Relaxed structures: SiGe5N8

One point defect at a time was put into SiGe5N8: N vacancy (site 7 of 8); Ge vacancy (site 2 of 5). The perfect cell has 28 atoms. Its lattice was held, and the atoms relaxed.

A neutral N vacancy (site 7 of 8) in SiGe5N8 (Pm), 28-atom cell, spin-polarized, relaxed in PBEsol (VASP):
27
Lattice="0 0 6.1048 3.9872 6.8986 0 -4.0025 6.9074 0" pbc="T T T"
N 2.614 4.787 0.763
N -1.047 6.86 0.763
Si 0.705 7.652 0.763
Ge -1.759 8.714 0.763
N 0.024 9.215 0.763
Ge 0.329 11.016 0.763
Ge -0.437 2.725 2.156
N 0.044 4.569 2.329
Ge 1.725 5.263 2.306
Ge -1.304 5.753 2.315
N 1.384 7.131 2.289
N -2.632 8.998 2.298
N 1.171 11.6 2.264
N -1.176 2.211 3.815
N 2.671 4.856 3.815
N -1.436 6.768 3.815
Si 1.413 8.108 3.815
Ge -1.705 8.591 3.815
N 0.049 9.203 3.815
Ge 0.355 11.017 3.815
N 0.044 4.569 5.302
Ge 1.725 5.263 5.325
Ge -1.304 5.753 5.316
N 1.384 7.131 5.341
N -2.632 8.998 5.333
N 1.171 11.6 5.367
Ge -0.437 2.725 5.475

A neutral Ge vacancy (site 2 of 5) in SiGe5N8 (Pm), 28-atom cell, spin-polarized, relaxed in PBEsol (VASP):
27
Lattice="0 0 6.1048 3.9872 6.8986 0 -4.0025 6.9074 0" pbc="T T T"
N -1.088 2.114 0.763
N 2.559 4.886 0.763
N -1.404 6.821 0.763
Si 1.461 8 0.763
N 0.16 9.137 0.763
Ge 0.179 10.966 0.763
Ge -1.492 5.776 2.247
Ge -0.248 2.735 2.299
N -0.065 4.59 2.295
Ge 1.646 5.265 2.29
N 1.445 7.125 2.306
N -2.47 9.216 2.304
N 1.05 11.519 2.277
N -1.163 2.189 3.815
N 2.531 4.754 3.815
N -1.545 6.716 3.815
Si 1.426 8.058 3.815
Ge -1.688 8.541 3.815
N 0.063 9.139 3.815
Ge 0.251 10.967 3.815
Ge -0.248 2.735 5.332
N -0.065 4.59 5.336
Ge 1.646 5.265 5.341
N 1.445 7.125 5.325
N -2.47 9.216 5.327
Ge -1.492 5.776 5.384
N 1.05 11.519 5.354
